Relaxed structures: Pd3Sn

Films of Pd3Sn with (111) faces were cut to different thicknesses. Each has the bulk's composition, and bare surfaces. The in-plane lattice was held at the bulk's, and all atoms relaxed.

The (111) surface of Pd3Sn (Pm-3m), 4.7 Å film, relaxed in PBE (VASP):
8
Lattice="5.7122 0 0 -2.8561 4.9469 0 0 0 15.332" pbc="T T F"
Sn 2.856 1.649 6.499
Pd 0 1.654 6.543
Pd -1.424 4.12 6.543
Pd 1.424 4.12 6.543
Pd 1.433 0.827 8.789
Pd 4.28 0.827 8.789
Sn 0 3.298 8.833
Pd 2.856 3.293 8.789

The (111) surface of Pd3Sn (Pm-3m), 7.0 Å film, relaxed in PBE (VASP):
12
Lattice="5.7122 0 0 -2.8561 4.9469 0 0 0 17.664" pbc="T T F"
Sn 2.856 1.649 6.502
Pd 0 1.645 6.554
Pd -1.431 4.124 6.554
Pd 1.431 4.124 6.554
Pd 1.428 0.824 8.832
Pd 4.284 0.824 8.832
Sn 0 3.298 8.832
Pd 2.856 3.298 8.832
Pd 2.856 0.004 11.11
Pd 1.431 2.472 11.11
Pd 4.281 2.472 11.11
Sn 0 0 11.162

The (111) surface of Pd3Sn (Pm-3m), 9.3 Å film, relaxed in PBE (VASP):
16
Lattice="5.7122 0 0 -2.8561 4.9469 0 0 0 19.996" pbc="T T F"
Sn 2.856 1.649 6.507
Pd 0 1.645 6.55
Pd -1.431 4.124 6.55
Pd 1.431 4.124 6.55
Pd 1.427 0.824 8.849
Pd 4.285 0.824 8.849
Sn 0 3.298 8.812
Pd 2.856 3.299 8.849
Pd -1.427 2.474 11.147
Pd 1.427 2.474 11.147
Pd 0 4.946 11.147
Sn 0 0 11.184
Pd 0 1.653 13.446
Pd -1.425 4.121 13.446
Pd 1.425 4.121 13.446
Sn 2.856 1.649 13.489

The (111) surface of Pd3Sn (Pm-3m), 11.7 Å film, relaxed in PBE (VASP):
20
Lattice="5.7122 0 0 -2.8561 4.9469 0 0 0 22.328" pbc="T T F"
Pd 0 1.644 6.548
Sn 2.856 1.649 6.503
Pd -1.432 4.125 6.548
Pd 1.432 4.125 6.548
Pd 1.43 0.826 8.844
Pd 4.282 0.826 8.844
Sn 0 3.298 8.819
Pd 2.856 3.295 8.844
Sn 0 0 11.164
Pd 2.856 0 11.164
Pd -1.428 2.473 11.164
Pd 1.428 2.473 11.164
Sn 2.856 1.649 13.509
Pd 0 1.652 13.484
Pd -1.426 4.121 13.484
Pd 1.426 4.121 13.484
Pd 1.424 0.822 15.78
Pd 4.288 0.822 15.78
Sn 0 3.298 15.825
Pd 2.856 3.303 15.78
